Relaxed structures: BaZrO3

In BaZrO3, a fraction x of the Zr atoms was replaced by Pb. Every composition used one cell of 20 atoms with 4 of these sites, and the atoms and the lattice relaxed.

BaPbO3 (Pm-3m), relaxed in LDA (VASP):
{"group": "Pm-3m", "cell": {"a": 4.253}, "sites": [["Ba", "1b", 0.5, 0.5, 0.5], ["O", "3d", 0, 0, 0.5], ["Pb", "1a", 0, 0, 0]]}
